Relaxed structures: Ge3SiO8

The Si and Ge atoms of Ge3SiO8 were arranged in different patterns on the sites that they share. All patterns used one cell of 24 atoms with 8 of these sites, and the atoms and the lattice relaxed.

Ge3SiO8 (Cc), relaxed in PBE (VASP):
{"group": "Cc", "cell": {"a": 5.711, "b": 17.719, "c": 5.257, "beta": 122.89}, "sites": [["Ge", "4a", 0.3059, 0.1854, 0.9919], ["Ge", "4a", 0.3086, 0.0606, 0.4949], ["Ge", "4a", 0.3101, 0.3144, 0.4991], ["O", "4a", 0.1423, 0.0152, 0.6882], ["O", "4a", 0.151, 0.264, 0.6856], ["O", "4a", 0.159, 0.2332, 0.1934], ["O", "4a", 0.1674, 0.4879, 0.1888], ["O", "4a", 0.4534, 0.3909, 0.8112], ["O", "4a", 0.4565, 0.3651, 0.2964], ["O", "4a", 0.4593, 0.1385, 0.7939], ["O", "4a", 0.4757, 0.1062, 0.3042], ["Si", "4a", 0.3081, 0.4394, 0.995]]}

Ge3SiO8 (C2/m), relaxed in PBE (VASP):
{"group": "C2/m", "cell": {"a": 8.833, "b": 5.711, "c": 9.878, "beta": 116.35}, "sites": [["Ge", "4f", 0.25, 0.25, 0.5], ["Ge", "4g", 0, 0.2506, 0], ["Ge", "4i", 0.1235, 0, 0.7497], ["O", "4i", 0.0488, 0, 0.9023], ["O", "4i", 0.0507, 0.5, 0.9008], ["O", "4i", 0.1942, 0, 0.5919], ["O", "4i", 0.205, 0.5, 0.6043], ["O", "8j", 0.0165, 0.2646, 0.344], ["O", "8j", 0.2337, 0.2391, 0.1561], ["Si", "4i", 0.1264, 0.5, 0.7497]]}
